Relaxed structures: VMoN2

Biaxial strain was applied to VMoN2 in the (0001) plane. Positive strain is tensile. The atoms and the rest of the lattice relaxed, so that the only stress is the imposed one.

VMoN2 (P-6m2), +1% biaxial strain in the (0001) plane, relaxed in PBEsol:
{"group": "P-6m2", "cell": {"a": 2.807, "c": 10.844}, "sites": [["Mo", "2g", 0, 0, 0.3694], ["N", "1e", "2/3", "1/3", 0], ["N", "1f", "2/3", "1/3", 0.5], ["N", "2h", "1/3", "2/3", 0.2366], ["V", "2g", 0, 0, 0.1198]]}

VMoN2 (P-6m2), +2% biaxial strain in the (0001) plane, relaxed in PBEsol:
{"group": "P-6m2", "cell": {"a": 2.835, "c": 10.79}, "sites": [["Mo", "2g", 0, 0, 0.3694], ["N", "1e", "2/3", "1/3", 0], ["N", "1f", "2/3", "1/3", 0.5], ["N", "2h", "1/3", "2/3", 0.2367], ["V", "2g", 0, 0, 0.1198]]}

VMoN2 (P-6m2), +2% biaxial strain in the (0001) plane, other dimensions held, relaxed in PBEsol:
{"group": "P-6m2", "cell": {"a": 2.835, "c": 10.899}, "sites": [["Mo", "2g", 0, 0, 0.3695], ["N", "1e", "2/3", "1/3", 0], ["N", "1f", "2/3", "1/3", 0.5], ["N", "2h", "1/3", "2/3", 0.2369], ["V", "2g", 0, 0, 0.1199]]}
